Relaxed structures: TaRuS4

In TaRuS4 at 5 GPa, every Ta atom was replaced by V, Nb or W. Each began in the structure of TaRuS4, and the atoms and the lattice relaxed at 5 GPa within its symmetry.

TaRuS4 (P21/c), at 5 GPa, relaxed in PBE (VASP):
{"group": "P2_1/c", "cell": {"a": 5.904, "b": 5.746, "c": 5.8, "beta": 90.6}, "sites": [["Ru", "2d", 0.5, 0, 0.5], ["S", "4e", 0.1479, 0.63, 0.8691], ["S", "4e", 0.3792, 0.1278, 0.8692], ["Ta", "2a", 0, 0, 0]]}

TaRuS4 (P21/c), at 5 GPa, relaxed in PBEsol (SIESTA):
{"group": "P2_1/c", "cell": {"a": 5.852, "b": 5.685, "c": 5.736, "beta": 90.54}, "sites": [["Ru", "2d", 0.5, 0, 0.5], ["S", "4e", 0.1457, 0.6276, 0.8719], ["S", "4e", 0.3812, 0.1249, 0.8718], ["Ta", "2a", 0, 0, 0]]}

VRuS4 (P21/c), at 5 GPa, spin-polarized, relaxed in PBE (VASP):
{"group": "P2_1/c", "cell": {"a": 5.7, "b": 5.683, "c": 5.686, "beta": 90.37}, "sites": [["Ru", "2d", 0.5, 0, 0.5], ["S", "4e", 0.1161, 0.6072, 0.8944], ["S", "4e", 0.3949, 0.1149, 0.8835], ["V", "2a", 0, 0, 0]]}

VRuS4 (P21/c), at 5 GPa, spin-polarized, relaxed in PBEsol (SIESTA):
{"group": "P2_1/c", "cell": {"a": 5.653, "b": 5.637, "c": 5.639, "beta": 90.47}, "sites": [["Ru", "2d", 0.5, 0, 0.5], ["S", "4e", 0.1173, 0.6098, 0.8922], ["S", "4e", 0.3923, 0.1159, 0.8821], ["V", "2a", 0, 0, 0]]}

NbRuS4 (P21/c), at 5 GPa, relaxed in PBE (VASP):
{"group": "P2_1/c", "cell": {"a": 5.935, "b": 5.722, "c": 5.777, "beta": 91.18}, "sites": [["Nb", "2a", 0, 0, 0], ["Ru", "2d", 0.5, 0, 0.5], ["S", "4e", 0.1477, 0.6275, 0.8731], ["S", "4e", 0.3859, 0.1222, 0.8739]]}

NbRuS4 (P21/c), at 5 GPa, relaxed in PBEsol (SIESTA):
{"group": "P2_1/c", "cell": {"a": 5.886, "b": 5.678, "c": 5.725, "beta": 90.94}, "sites": [["Nb", "2a", 0, 0, 0], ["Ru", "2d", 0.5, 0, 0.5], ["S", "4e", 0.1459, 0.625, 0.876], ["S", "4e", 0.3861, 0.1213, 0.8746]]}

WRuS4 (P21/c), at 5 GPa, relaxed in PBE (VASP):
{"group": "P2_1/c", "cell": {"a": 5.765, "b": 5.703, "c": 5.717, "beta": 90.36}, "sites": [["Ru", "2d", 0.5, 0, 0.5], ["S", "4e", 0.1349, 0.627, 0.8718], ["S", "4e", 0.381, 0.1218, 0.8785], ["W", "2a", 0, 0, 0]]}

WRuS4 (P21/c), at 5 GPa, relaxed in PBEsol (SIESTA):
{"group": "P2_1/c", "cell": {"a": 5.717, "b": 5.654, "c": 5.667, "beta": 90.28}, "sites": [["Ru", "2d", 0.5, 0, 0.5], ["S", "4e", 0.1331, 0.6249, 0.8744], ["S", "4e", 0.3817, 0.121, 0.8788], ["W", "2a", 0, 0, 0]]}
